Monoclinic InNbP2Br2 from first principles

The starting structure is that of PtSe2 (P-3m1), with Se replaced by equal parts of P and Br and Pt replaced by equal parts of In and Nb in one ordered arrangement.

We optimised the atoms and lattice with plane-wave PBE+D3(BJ) in VASP, keeping the symmetry. We then ran the hybrid HSE06@PBE (GPAW) on the result. For comparison we relaxed it with the machine-learned potential SevenNet-0+D3(BJ).

Computing times, on virtual CPUs of a shared server
Method | k-points | One run
PBE+D3(BJ) (VASP) | 5×8×4 | not given
r2SCAN (VASP) | 5×8×4 | not given
HSE06@PBE (GPAW) | 3×4×2 | 78 s on 2 CPUs
SevenNet-0+D3(BJ) | n/a | under 1 s on 1 CPU
One run is the wall time to compute the 6-atom cell from scratch, at fixed geometry with those k-points, plus any analysis of its bands, orbitals and charges, which differs between methods.

The HSE06@PBE k-mesh misses a band edge, which was reached by a step of 0.32 eV along the PBE+D3(BJ) bands. The formation energy's elemental references include the Br2 molecule and orthorhombic P.

{"space_group": "Pm (No. 6)", "abc_angstrom": [6.03, 3.675, 6.712], "angles": [90, 94.03, 90], "sites": [["P", "1b", 0.2369, 0.5, 0.1371], ["P", "1a", 0.2373, 0, 0.7063], ["Br", "1a", 0.7277, 0, 0.3397], ["Br", "1b", 0.7095, 0.5, 0.8607], ["Nb", "1a", 0.0256, 0, 0.9808], ["In", "1b", 0.0629, 0.5, 0.4755]]}

Property | Method and value
Band gap (eV) | PBE+D3(BJ) gives 0.05, HSE06@PBE gives 0.50
Formation energy (eV/atom) | PBE+D3(BJ) gives −0.387, SevenNet-0+D3(BJ) gives −0.498
Volume per atom (Å³) | PBE+D3(BJ) gives 24.73, SevenNet-0+D3(BJ) gives 24.00
Bulk modulus (GPa) | PBE+D3(BJ) gives 25
Shear modulus (GPa) | PBE+D3(BJ) gives 11
Highest TO phonon at Γ (cm⁻¹) | PBE+D3(BJ) gives 398, SevenNet-0+D3(BJ) gives 381

At 0 K, PBE+D3(BJ) finds no imaginary vibration at the zone centre, though SevenNet-0+D3(BJ) finds it unstable against strain.